Relaxed structures from a DFT study of Sn on Ta's site in Ta3N5 (Cmcm)

They can include metastable forms and reference structures, such as a clean host or a free molecule. Learned potentials proposed many of the starting structures, and made any amorphous part.

A periodic cell (N100SnTa59, charge -1), relaxed in r2SCAN:
160
Lattice="5.8084 -5.1308 10.2984 5.8084 -5.1308 -10.2984 13.553 5.1308 0" pbc="T T T"
Ta 15.488 -1.366 -9.686
N 13.549 -1.964 -9.544
N 5.804 -4.651 -9.097
Ta 9.672 -3.109 -7.725
Ta 13.546 -3.108 -7.729
N 11.616 -2.425 -7.731
N 15.484 -2.432 -7.737
N 5.806 -4.68 -6.44
N 9.678 -4.65 -6.383
N 13.545 -4.645 -6.381
N 15.489 0.479 -6.383
N 9.685 -1.969 -5.92
N 13.553 -1.97 -5.917
N 17.417 -1.991 -5.929
N 21.303 -1.989 -5.93
Ta 9.675 -6.503 -5.776
Ta 7.736 -1.371 -5.77
Ta 11.615 -1.368 -5.771
Ta 15.493 -1.372 -5.775
Ta 19.36 -1.377 -5.808
Sn 5.808 -3.775 -4.471
Ta 9.674 -3.764 -4.538
Ta 13.55 -3.759 -4.537
Ta 17.424 -3.771 -4.542
Ta 15.497 1.366 -4.54
N 11.62 -3.152 -4.392
N 15.486 -3.164 -4.397
N 19.362 -3.205 -4.409
N 3.834 -3.129 -4.379
N 7.783 -3.128 -4.38
N 13.55 1.977 -4.391
N 9.665 -5.619 -3.932
N 13.547 -5.611 -3.929
N 19.364 -0.6 -3.934
N 7.777 -0.469 -3.923
N 11.623 -0.481 -3.927
N 15.504 -0.491 -3.931
N 11.614 -7.83 -2.584
Ta 9.677 -7.154 -2.583
Ta 13.552 -7.146 -2.58
N 9.693 -2.694 -2.57
N 13.558 -2.706 -2.577
N 17.42 -2.73 -2.579
N 21.303 -2.73 -2.58
Ta 3.856 -2 -2.562
Ta 7.769 -2 -2.564
Ta 11.627 -2.018 -2.58
Ta 15.499 -2.025 -2.584
Ta 19.364 -2.026 -2.605
N 11.612 2.426 -2.577
N 15.477 2.437 -2.569
Ta 13.55 3.114 -2.582
N 5.809 -2.645 -2.531
N 9.679 -5.614 -1.234
N 13.553 -5.613 -1.232
N 17.426 -5.615 -1.23
N 21.298 -5.615 -1.231
N 3.863 -0.47 -1.221
N 7.754 -0.471 -1.221
N 11.62 -0.483 -1.231
N 15.494 -0.486 -1.235
N 19.363 -0.479 -1.231
N 9.678 -8.289 -0.765
N 13.549 -8.288 -0.767
N 3.864 -3.159 -0.759
N 7.754 -3.158 -0.757
N 11.622 -3.162 -0.763
N 15.491 -3.162 -0.762
N 9.678 1.97 -0.764
N 13.548 1.965 -0.766
N 19.362 -3.17 -0.739
Ta 11.61 -8.89 -0.625
Ta 5.809 -3.754 -0.645
Ta 9.685 -3.766 -0.622
Ta 13.557 -3.764 -0.622
Ta 17.431 -3.762 -0.623
Ta 21.291 -3.761 -0.622
Ta 7.742 1.379 -0.617
Ta 11.614 1.368 -0.624
Ta 15.485 1.366 -0.627
Ta 9.685 -6.501 0.615
Ta 13.544 -6.5 0.617
Ta 17.42 -6.496 0.615
Ta 3.872 -1.366 0.617
Ta 7.746 -1.367 0.618
Ta 11.618 -1.374 0.612
Ta 15.49 -1.373 0.609
Ta 19.363 -1.364 0.608
Ta 13.551 3.761 0.605
N 11.615 -7.101 0.745
N 15.485 -7.097 0.756
N 5.81 -1.96 0.753
N 9.683 -1.968 0.756
N 13.553 -1.97 0.756
N 17.425 -1.969 0.756
N 21.298 -1.968 0.756
N 11.613 3.16 0.753
N 15.487 3.162 0.754
N 21.298 -4.65 1.224
N 5.807 -4.645 1.219
N 9.682 -4.647 1.222
N 13.548 -4.647 1.222
N 17.419 -4.649 1.225
N 3.868 0.486 1.224
N 7.739 0.487 1.225
N 11.609 0.477 1.215
N 15.488 0.478 1.214
Ta 11.61 -8.265 2.587
N 9.678 -7.558 2.566
N 13.553 -7.555 2.567
Ta 5.805 -3.115 2.56
Ta 9.677 -3.112 2.572
Ta 13.55 -3.112 2.573
Ta 17.425 -3.111 2.568
Ta 21.295 -3.111 2.571
N 3.875 -2.433 2.56
N 7.744 -2.427 2.567
N 11.617 -2.432 2.569
N 15.49 -2.431 2.567
N 19.36 -2.43 2.569
Ta 11.606 2.011 2.563
Ta 15.488 2.011 2.562
N 13.551 2.674 2.55
N 5.81 -4.647 3.916
N 9.677 -4.639 3.922
N 13.552 -4.639 3.922
N 17.426 -4.647 3.919
N 11.606 0.474 3.91
N 15.5 0.474 3.909
N 11.614 -7.058 4.369
N 5.806 -1.968 4.378
N 9.676 -1.961 4.38
N 13.552 -1.962 4.382
N 17.425 -1.972 4.381
N 21.291 -1.972 4.377
Ta 9.685 -6.501 4.529
Ta 7.739 -1.365 4.526
Ta 11.613 -1.372 4.526
Ta 15.491 -1.372 4.525
Ta 19.363 -1.369 4.525
Ta 5.806 -3.76 5.757
Ta 9.675 -3.758 5.76
Ta 13.557 -3.759 5.761
Ta 17.43 -3.761 5.761
Ta 15.49 1.361 5.756
N 3.875 -3.162 5.899
N 7.74 -3.153 5.903
N 11.615 -3.166 5.907
N 15.492 -3.159 5.905
N 9.646 -5.599 6.375
N 11.61 -0.491 6.369
N 15.497 -0.489 6.368
N 19.359 -0.48 6.368
N 9.677 -2.695 7.722
N 13.551 -2.696 7.723
Ta 11.617 -2.02 7.718
Ta 15.491 -2.019 7.719
N 19.359 -0.483 9.06
N 11.614 -3.16 9.534
Ta 9.675 -3.75 9.682

A periodic cell (N100SnTa59, charge +1), relaxed in r2SCAN:
160
Lattice="5.8084 -5.1308 10.2984 5.8084 -5.1308 -10.2984 13.553 5.1308 0" pbc="T T T"
Ta 15.487 -1.38 -9.677
N 13.554 -1.979 -9.533
N 5.806 -4.645 -9.052
Ta 9.665 -3.109 -7.744
Ta 13.537 -3.121 -7.72
N 11.603 -2.428 -7.72
N 15.474 -2.441 -7.726
N 13.542 -4.658 -6.375
N 9.671 -4.645 -6.378
N 15.491 0.482 -6.379
N 5.807 -3.783 -6.175
N 5.806 -2.203 -5.96
N 9.662 -1.975 -5.907
N 13.541 -1.977 -5.908
N 17.395 -1.985 -5.917
N 21.325 -1.983 -5.919
Ta 9.693 -6.495 -5.781
Ta 7.76 -1.425 -5.753
Ta 11.613 -1.379 -5.764
Ta 15.474 -1.367 -5.778
Ta 19.36 -1.746 -5.608
Ta 9.661 -3.773 -4.527
Ta 13.52 -3.779 -4.537
Ta 17.326 -3.833 -4.524
Ta 15.505 1.353 -4.526
N 19.361 -3.278 -4.446
N 11.606 -3.16 -4.382
N 15.458 -3.181 -4.39
N 13.559 1.974 -4.379
N 3.828 -3.14 -4.312
N 7.783 -3.138 -4.311
Sn 5.806 -3.854 -4.149
N 19.358 -0.684 -3.983
N 9.673 -5.631 -3.939
N 13.539 -5.63 -3.938
N 7.761 -0.492 -3.921
N 11.627 -0.489 -3.922
N 15.504 -0.5 -3.927
N 11.619 -7.833 -2.573
Ta 9.67 -7.151 -2.578
Ta 13.578 -7.153 -2.585
N 13.564 -2.703 -2.577
N 17.428 -2.749 -2.592
N 21.286 -2.746 -2.594
Ta 11.635 -2.015 -2.571
Ta 15.494 -2.023 -2.571
N 11.618 2.398 -2.566
Ta 13.542 3.107 -2.567
N 9.706 -2.679 -2.545
N 5.804 -2.629 -2.452
Ta 3.81 -1.992 -2.526
Ta 7.806 -1.987 -2.528
Ta 19.355 -2.05 -2.505
N 15.46 2.434 -2.535
N 9.627 -5.6 -1.266
N 13.616 -5.599 -1.266
N 17.44 -5.632 -1.229
N 21.28 -5.638 -1.228
N 3.853 -0.48 -1.201
N 7.786 -0.477 -1.198
N 11.639 -0.49 -1.219
N 15.489 -0.49 -1.224
N 19.35 -0.482 -1.25
N 9.672 -8.302 -0.782
N 13.559 -8.297 -0.778
N 11.63 -3.168 -0.754
N 15.498 -3.156 -0.76
Ta 11.618 -8.883 -0.693
N 3.856 -3.17 -0.727
N 7.755 -3.163 -0.734
N 19.354 -3.188 -0.739
N 9.688 1.96 -0.746
N 13.546 1.981 -0.726
Ta 9.687 -3.762 -0.624
Ta 13.563 -3.763 -0.634
Ta 17.417 -3.787 -0.618
Ta 21.299 -3.787 -0.632
Ta 5.807 -3.745 -0.595
Ta 7.752 1.37 -0.6
Ta 11.621 1.355 -0.612
Ta 15.481 1.355 -0.607
N 11.615 -7.019 0.613
Ta 9.638 -6.485 0.587
Ta 13.589 -6.483 0.587
Ta 17.434 -6.508 0.617
Ta 3.873 -1.37 0.64
Ta 7.757 -1.377 0.642
Ta 11.624 -1.387 0.621
Ta 15.487 -1.386 0.621
Ta 19.349 -1.378 0.632
Ta 13.549 3.738 0.64
N 15.51 -7.113 0.724
N 21.273 -1.985 0.718
N 5.812 -1.978 0.766
N 9.691 -1.975 0.775
N 13.56 -1.979 0.772
N 17.423 -1.986 0.765
N 11.613 3.154 0.778
N 15.485 3.161 0.782
N 5.805 -4.666 1.234
N 9.666 -4.652 1.214
N 17.419 -4.662 1.227
N 21.325 -4.656 1.221
N 13.578 -4.648 1.21
N 3.86 0.485 1.233
N 7.732 0.476 1.242
N 11.613 0.467 1.23
N 15.486 0.467 1.232
Ta 11.614 -8.167 2.344
N 9.654 -7.483 2.5
N 13.576 -7.478 2.503
Ta 21.31 -3.116 2.546
Ta 5.814 -3.132 2.578
Ta 9.689 -3.144 2.578
Ta 13.551 -3.143 2.577
Ta 17.431 -3.129 2.573
N 7.752 -2.458 2.574
N 11.623 -2.451 2.578
N 15.495 -2.455 2.581
N 3.883 -2.444 2.568
N 19.373 -2.428 2.568
Ta 11.59 1.996 2.56
Ta 15.503 1.998 2.561
N 13.549 2.663 2.591
N 5.822 -4.668 3.928
N 9.767 -4.694 3.923
N 13.477 -4.688 3.922
N 17.433 -4.661 3.923
N 11.566 0.455 3.929
N 15.535 0.455 3.931
N 5.815 -1.985 4.382
N 9.68 -1.996 4.381
N 13.557 -1.983 4.385
N 17.439 -1.988 4.385
N 21.313 -1.983 4.385
Ta 9.661 -6.56 4.546
Ta 7.749 -1.382 4.522
Ta 11.614 -1.406 4.517
Ta 15.495 -1.408 4.517
Ta 19.365 -1.392 4.541
Ta 5.84 -3.783 5.756
Ta 9.695 -3.793 5.752
Ta 13.555 -3.79 5.754
Ta 17.437 -3.774 5.766
Ta 15.587 1.295 5.774
N 3.902 -3.183 5.91
N 7.759 -3.177 5.905
N 11.623 -3.179 5.91
N 15.495 -3.182 5.901
N 9.658 -5.627 6.378
N 11.584 -0.522 6.381
N 15.532 -0.524 6.383
N 19.371 -0.494 6.384
N 9.69 -2.719 7.721
N 13.561 -2.727 7.725
Ta 11.628 -2.052 7.729
Ta 15.492 -2.057 7.73
N 19.349 -0.491 9.096
N 11.627 -3.18 9.538
Ta 9.685 -3.753 9.679

A periodic cell (N100SnTa59, charge +3), relaxed in r2SCAN:
160
Lattice="5.8084 -5.1308 10.2984 5.8084 -5.1308 -10.2984 13.553 5.1308 0" pbc="T T T"
Ta 15.501 -1.364 -9.687
N 13.563 -1.96 -9.534
N 5.806 -4.663 -9.059
Ta 9.674 -3.111 -7.692
Ta 13.528 -3.126 -7.727
N 15.476 -2.455 -7.738
N 11.606 -2.434 -7.727
N 13.553 -4.67 -6.373
N 9.712 -4.649 -6.358
N 5.812 -4.694 -6.301
N 15.625 0.465 -6.314
Ta 19.356 -1.475 -6.01
N 9.685 -1.955 -5.908
N 13.534 -1.996 -5.933
N 17.396 -1.98 -5.931
N 21.317 -1.944 -5.921
Ta 11.619 -1.365 -5.762
Ta 15.458 -1.406 -5.779
Ta 7.774 -1.323 -5.773
Ta 9.695 -6.497 -5.744
Sn 5.847 -3.541 -4.573
Ta 9.701 -3.77 -4.524
Ta 13.543 -3.782 -4.535
Ta 17.416 -3.739 -4.524
N 15.49 -3.186 -4.401
N 11.629 -3.144 -4.381
N 19.338 -2.921 -4.402
Ta 15.388 1.291 -4.435
N 13.553 1.89 -4.366
N 7.817 -3.138 -4.347
N 9.692 -5.619 -3.915
N 13.54 -5.626 -3.912
N 15.192 -0.572 -3.929
N 7.79 -0.458 -3.932
N 11.603 -0.478 -3.92
N 17.613 0.553 -3.848
N 18.304 -0.43 -3.571
N 15.608 2.463 -2.692
N 11.608 -7.851 -2.565
Ta 9.655 -7.147 -2.564
Ta 13.543 -7.149 -2.562
N 13.556 -2.755 -2.557
N 9.705 -2.656 -2.559
N 21.262 -2.665 -2.559
N 5.758 -2.597 -2.607
Ta 15.453 -2.061 -2.57
Ta 7.799 -1.97 -2.556
Ta 11.637 -2.005 -2.575
N 11.643 2.485 -2.576
Ta 13.581 3.128 -2.579
N 17.369 -2.873 -2.532
Ta 19.243 -2.033 -2.479
Ta 3.894 -1.805 -2.422
N 19.375 -0.458 -1.258
N 9.672 -5.6 -1.226
N 13.544 -5.616 -1.205
N 17.399 -5.622 -1.2
N 21.312 -5.591 -1.213
N 7.754 -0.451 -1.224
N 11.667 -0.465 -1.234
N 15.576 -0.498 -1.235
N 3.862 -0.422 -1.16
N 9.676 -8.285 -0.755
N 7.735 -3.137 -0.788
N 19.342 -3.144 -0.767
N 9.702 1.984 -0.772
N 13.613 1.977 -0.799
N 13.546 -8.281 -0.745
N 15.472 -3.155 -0.706
N 3.884 -3.124 -0.722
N 11.615 -3.144 -0.749
Ta 11.62 -8.867 -0.619
Ta 13.538 -3.767 -0.599
Ta 17.388 -3.781 -0.59
Ta 5.816 -3.732 -0.614
Ta 9.685 -3.745 -0.624
Ta 21.304 -3.741 -0.61
Ta 15.541 1.339 -0.609
Ta 7.754 1.404 -0.618
Ta 11.642 1.386 -0.64
Ta 9.67 -6.476 0.606
Ta 13.535 -6.481 0.642
Ta 17.438 -6.489 0.65
Ta 11.636 -1.358 0.606
Ta 15.51 -1.391 0.625
Ta 19.38 -1.372 0.644
Ta 7.74 -1.342 0.612
Ta 13.569 3.759 0.568
N 9.681 -1.942 0.742
Ta 3.873 -1.366 0.706
N 11.606 -7.111 0.769
N 15.479 -7.099 0.775
N 5.814 -1.968 0.77
N 13.564 -1.953 0.774
N 17.448 -1.978 0.79
N 21.302 -1.972 0.769
N 11.639 3.166 0.756
N 15.496 3.168 0.79
N 5.828 -4.641 1.205
N 9.684 -4.622 1.223
N 13.524 -4.639 1.249
N 21.29 -4.647 1.243
N 7.731 0.493 1.222
N 11.616 0.495 1.205
N 15.514 0.485 1.213
N 17.434 -4.654 1.268
N 3.87 0.496 1.256
Ta 11.625 -8.285 2.548
Ta 9.689 -3.052 2.535
N 9.685 -7.553 2.556
N 13.535 -7.565 2.594
Ta 21.333 -3.162 2.609
Ta 5.851 -3.123 2.581
Ta 13.557 -3.079 2.586
Ta 17.437 -3.1 2.603
N 3.897 -2.447 2.577
N 7.752 -2.397 2.576
N 11.621 -2.397 2.576
N 15.506 -2.411 2.595
N 19.409 -2.424 2.597
Ta 11.557 1.986 2.558
Ta 15.543 1.992 2.576
N 13.555 2.695 2.569
N 5.879 -4.668 3.92
N 9.619 -4.574 3.887
N 13.567 -4.619 3.927
N 17.421 -4.635 3.942
N 11.601 0.476 3.919
N 15.485 0.511 3.942
N 11.583 -7.037 4.381
Ta 9.669 -6.37 4.355
N 5.813 -2.007 4.403
N 9.686 -2.016 4.434
N 13.562 -1.949 4.399
N 17.459 -1.944 4.415
N 21.38 -2.053 4.5
Ta 7.748 -1.381 4.547
Ta 11.628 -1.359 4.545
Ta 19.41 -1.375 4.524
Ta 15.502 -1.339 4.548
Ta 5.813 -3.765 5.782
Ta 17.396 -3.765 5.777
Ta 9.686 -3.747 5.815
Ta 13.559 -3.733 5.781
Ta 15.473 1.428 5.8
N 3.857 -3.171 5.925
N 7.744 -3.182 5.935
N 11.618 -3.171 5.928
N 15.493 -3.12 5.924
N 9.711 -5.716 6.272
N 11.669 -0.47 6.379
N 19.369 -0.504 6.362
N 15.437 -0.433 6.385
N 9.679 -2.716 7.732
N 13.559 -2.67 7.733
Ta 11.628 -2 7.734
Ta 15.5 -1.98 7.728
N 19.399 -0.471 9.064
N 11.621 -3.153 9.547
Ta 9.684 -3.665 9.752

A periodic cell (N100SnTa59, atomic moments summing to 0.8 μB), relaxed in r2SCAN:
160
Lattice="5.8084 -5.1308 10.2984 5.8084 -5.1308 -10.2984 13.553 5.1308 0" pbc="T T T"
Ta 15.486 -1.367 -9.685
N 13.548 -1.966 -9.542
N 5.802 -4.655 -9.083
Ta 9.672 -3.111 -7.723
Ta 13.542 -3.11 -7.727
N 11.613 -2.424 -7.73
N 15.481 -2.429 -7.735
N 5.807 -4.688 -6.442
N 9.678 -4.652 -6.381
N 13.545 -4.646 -6.379
N 15.486 0.48 -6.384
N 9.684 -1.97 -5.919
N 13.552 -1.97 -5.916
N 17.413 -1.993 -5.927
N 21.304 -1.992 -5.929
Ta 9.675 -6.504 -5.775
Ta 7.74 -1.373 -5.769
Ta 11.615 -1.368 -5.769
Ta 15.489 -1.372 -5.774
Ta 19.358 -1.398 -5.806
Sn 5.807 -3.765 -4.465
Ta 9.674 -3.764 -4.536
Ta 13.547 -3.76 -4.536
Ta 17.418 -3.771 -4.54
Ta 15.493 1.364 -4.539
N 15.485 -3.162 -4.396
N 19.361 -3.193 -4.412
N 3.828 -3.127 -4.379
N 7.784 -3.13 -4.377
N 11.62 -3.15 -4.391
N 13.547 1.981 -4.389
N 9.67 -5.621 -3.93
N 13.544 -5.612 -3.927
N 19.356 -0.589 -3.934
N 7.773 -0.47 -3.921
N 11.623 -0.479 -3.926
N 15.499 -0.49 -3.93
N 11.614 -7.842 -2.576
Ta 9.676 -7.153 -2.582
Ta 13.553 -7.147 -2.578
N 9.693 -2.695 -2.568
N 13.557 -2.707 -2.575
N 17.419 -2.73 -2.58
N 21.301 -2.731 -2.58
Ta 3.849 -1.998 -2.562
Ta 7.772 -2 -2.562
Ta 11.627 -2.016 -2.579
Ta 15.496 -2.023 -2.582
Ta 19.362 -2.024 -2.602
N 11.611 2.424 -2.575
N 15.474 2.435 -2.568
Ta 13.546 3.117 -2.581
N 5.806 -2.647 -2.53
N 9.678 -5.614 -1.233
N 13.55 -5.613 -1.23
N 17.423 -5.614 -1.229
N 21.295 -5.613 -1.23
N 3.861 -0.469 -1.221
N 7.758 -0.471 -1.22
N 11.618 -0.482 -1.229
N 15.492 -0.484 -1.234
N 19.362 -0.475 -1.239
N 9.676 -8.288 -0.763
N 13.548 -8.287 -0.764
N 3.86 -3.157 -0.758
N 7.754 -3.156 -0.756
N 11.62 -3.159 -0.761
N 15.489 -3.16 -0.761
N 9.677 1.972 -0.763
N 13.546 1.972 -0.763
N 19.36 -3.165 -0.747
Ta 11.611 -8.884 -0.62
Ta 9.683 -3.763 -0.62
Ta 13.553 -3.763 -0.621
Ta 17.426 -3.761 -0.623
Ta 21.293 -3.759 -0.622
Ta 5.807 -3.746 -0.649
Ta 7.74 1.379 -0.615
Ta 11.61 1.369 -0.623
Ta 15.485 1.368 -0.626
Ta 9.681 -6.5 0.616
Ta 13.546 -6.5 0.618
Ta 17.421 -6.498 0.615
Ta 3.87 -1.368 0.618
Ta 7.746 -1.367 0.619
Ta 11.617 -1.374 0.613
Ta 15.488 -1.374 0.611
Ta 19.361 -1.365 0.609
Ta 13.548 3.753 0.606
N 11.613 -7.105 0.749
N 15.484 -7.098 0.758
N 5.807 -1.964 0.752
N 9.682 -1.969 0.759
N 13.553 -1.972 0.758
N 17.423 -1.969 0.755
N 21.296 -1.968 0.755
N 11.611 3.16 0.756
N 15.484 3.161 0.757
N 5.806 -4.648 1.22
N 9.684 -4.648 1.224
N 13.548 -4.648 1.224
N 17.424 -4.648 1.225
N 21.291 -4.649 1.224
N 3.869 0.484 1.226
N 7.736 0.485 1.227
N 11.61 0.478 1.217
N 15.485 0.478 1.217
Ta 11.612 -8.261 2.587
N 13.55 -7.552 2.57
N 9.675 -7.55 2.569
Ta 5.805 -3.117 2.559
Ta 9.676 -3.113 2.573
Ta 13.547 -3.113 2.574
Ta 17.421 -3.11 2.568
Ta 21.293 -3.109 2.57
N 3.874 -2.431 2.561
N 7.742 -2.427 2.568
N 11.616 -2.43 2.571
N 15.488 -2.429 2.568
N 19.358 -2.42 2.566
Ta 11.6 2.011 2.565
Ta 15.491 2.011 2.563
N 13.548 2.687 2.556
N 5.807 -4.649 3.916
N 9.681 -4.642 3.922
N 13.55 -4.643 3.923
N 17.425 -4.646 3.919
N 11.604 0.473 3.912
N 15.498 0.473 3.911
N 11.612 -7.075 4.376
N 5.804 -1.971 4.378
N 9.675 -1.963 4.382
N 13.551 -1.965 4.383
N 17.423 -1.972 4.381
N 21.286 -1.972 4.377
Ta 9.677 -6.504 4.526
Ta 7.739 -1.367 4.526
Ta 11.613 -1.374 4.527
Ta 15.488 -1.374 4.526
Ta 19.358 -1.371 4.528
Ta 5.807 -3.758 5.755
Ta 9.674 -3.759 5.761
Ta 13.554 -3.76 5.762
Ta 17.426 -3.76 5.762
Ta 15.493 1.362 5.757
N 3.874 -3.162 5.902
N 7.739 -3.152 5.904
N 11.614 -3.165 5.908
N 15.49 -3.158 5.906
N 9.64 -5.6 6.376
N 11.609 -0.489 6.37
N 15.494 -0.488 6.37
N 19.357 -0.478 6.371
N 9.676 -2.699 7.723
N 13.55 -2.698 7.723
Ta 11.616 -2.02 7.72
Ta 15.488 -2.018 7.72
N 19.355 -0.478 9.066
N 11.612 -3.159 9.536
Ta 9.674 -3.75 9.685

A periodic cell (N100SnTa59, charge +2, atomic moments summing to 0.7 μB), relaxed in r2SCAN:
160
Lattice="5.8084 -5.1308 10.2984 5.8084 -5.1308 -10.2984 13.553 5.1308 0" pbc="T T T"
Ta 15.483 -1.372 -9.692
N 13.543 -1.96 -9.55
N 5.818 -4.649 -9.077
N 15.454 -2.443 -7.757
Ta 9.677 -3.115 -7.723
Ta 13.522 -3.12 -7.73
N 11.608 -2.417 -7.734
N 5.806 -4.871 -6.526
N 9.674 -4.646 -6.376
N 13.542 -4.644 -6.38
N 15.483 0.488 -6.39
N 17.381 -2.025 -5.971
N 21.345 -2.024 -5.974
Ta 19.36 -1.732 -6.007
N 5.804 -2.018 -5.923
N 9.691 -1.954 -5.926
N 13.553 -1.967 -5.921
Ta 9.694 -6.502 -5.777
Ta 11.624 -1.354 -5.775
Ta 15.475 -1.371 -5.787
Ta 7.783 -1.348 -5.777
N 5.808 -5.082 -5.191
Ta 9.694 -3.763 -4.537
Ta 13.545 -3.761 -4.54
Ta 17.4 -3.756 -4.535
Ta 15.476 1.365 -4.548
N 15.491 -3.167 -4.397
N 11.626 -3.143 -4.398
N 19.366 -3.02 -4.367
N 13.545 1.994 -4.396
Sn 5.808 -3.339 -4.288
N 3.767 -3.083 -4.326
N 7.846 -3.084 -4.323
N 9.685 -5.622 -3.937
N 13.545 -5.61 -3.932
N 11.634 -0.469 -3.938
N 15.498 -0.49 -3.946
N 7.779 -0.448 -3.933
N 11.624 -7.841 -2.584
Ta 9.703 -7.141 -2.577
Ta 13.558 -7.14 -2.586
N 13.566 -2.711 -2.582
N 17.41 -2.705 -2.566
N 21.325 -2.702 -2.564
Ta 11.654 -1.996 -2.587
Ta 15.484 -2.011 -2.587
N 11.604 2.422 -2.579
Ta 13.52 3.129 -2.58
N 9.74 -2.673 -2.545
Ta 3.75 -1.94 -2.523
Ta 7.874 -1.938 -2.522
N 15.431 2.451 -2.543
N 5.808 -2.481 -2.445
Ta 19.367 -2.157 -2.379
N 19.363 -0.475 -1.385
N 9.693 -5.614 -1.228
N 13.551 -5.614 -1.231
N 17.394 -5.616 -1.232
N 21.328 -5.609 -1.239
N 11.643 -0.48 -1.239
N 15.465 -0.487 -1.242
N 3.791 -0.445 -1.208
N 7.838 -0.445 -1.205
N 9.709 -8.294 -0.757
N 13.553 -8.275 -0.763
N 3.856 -3.161 -0.777
N 7.765 -3.159 -0.776
N 11.629 -3.155 -0.759
N 15.475 -3.165 -0.761
N 19.367 -3.214 -0.757
N 9.675 1.993 -0.765
Ta 5.81 -3.721 -0.665
N 13.535 1.971 -0.748
Ta 11.64 -8.897 -0.635
Ta 9.696 -3.762 -0.62
Ta 13.54 -3.77 -0.624
Ta 17.36 -3.789 -0.611
Ta 21.376 -3.783 -0.612
Ta 7.746 1.405 -0.61
Ta 11.607 1.368 -0.644
Ta 15.472 1.362 -0.641
Ta 9.675 -6.485 0.62
Ta 13.559 -6.489 0.616
Ta 17.419 -6.505 0.618
Ta 3.878 -1.355 0.618
Ta 7.754 -1.36 0.625
Ta 11.616 -1.391 0.597
Ta 15.488 -1.39 0.6
Ta 19.361 -1.371 0.643
Ta 13.551 3.748 0.605
N 5.818 -1.989 0.71
N 17.431 -1.973 0.726
N 21.297 -1.964 0.729
N 11.618 -7.098 0.764
N 15.484 -7.101 0.757
N 9.683 -1.976 0.753
N 13.555 -1.967 0.754
N 11.607 3.165 0.755
N 15.497 3.165 0.752
N 5.816 -4.654 1.159
N 9.685 -4.645 1.225
N 13.55 -4.644 1.22
N 17.406 -4.649 1.221
N 21.314 -4.648 1.217
N 3.902 0.488 1.23
N 7.706 0.489 1.227
N 11.545 0.461 1.197
N 15.543 0.459 1.199
Ta 11.617 -8.224 2.51
N 3.91 -2.444 2.532
N 19.36 -2.396 2.524
Ta 11.528 1.957 2.509
Ta 15.574 1.961 2.507
N 13.553 2.543 2.46
N 9.675 -7.551 2.561
N 13.554 -7.552 2.57
Ta 5.832 -3.124 2.554
Ta 9.687 -3.103 2.569
Ta 13.552 -3.104 2.567
Ta 17.417 -3.106 2.562
Ta 21.298 -3.109 2.558
N 7.747 -2.421 2.556
N 11.62 -2.428 2.566
N 15.494 -2.425 2.558
N 5.819 -4.644 3.897
N 9.684 -4.639 3.911
N 13.552 -4.638 3.912
N 17.433 -4.635 3.908
N 11.601 0.475 3.924
N 15.516 0.477 3.923
N 5.811 -1.975 4.359
N 9.679 -1.956 4.373
N 13.556 -1.957 4.37
N 17.428 -1.965 4.365
N 21.281 -1.96 4.356
Ta 9.637 -6.481 4.52
Ta 7.747 -1.362 4.524
Ta 11.62 -1.368 4.524
Ta 15.487 -1.367 4.523
Ta 19.351 -1.359 4.53
Ta 5.82 -3.755 5.748
Ta 17.427 -3.752 5.751
Ta 9.681 -3.745 5.758
Ta 13.556 -3.744 5.758
Ta 15.521 1.377 5.763
N 3.879 -3.164 5.906
N 11.617 -3.15 5.9
N 7.743 -3.148 5.895
N 15.493 -3.143 5.899
N 9.64 -5.582 6.363
N 11.646 -0.469 6.374
N 15.461 -0.467 6.371
N 19.347 -0.471 6.361
N 9.677 -2.692 7.718
N 13.551 -2.688 7.718
Ta 11.616 -2.015 7.71
Ta 15.482 -2.013 7.71
N 19.358 -0.484 9.071
N 11.614 -3.151 9.53
Ta 9.678 -3.725 9.69
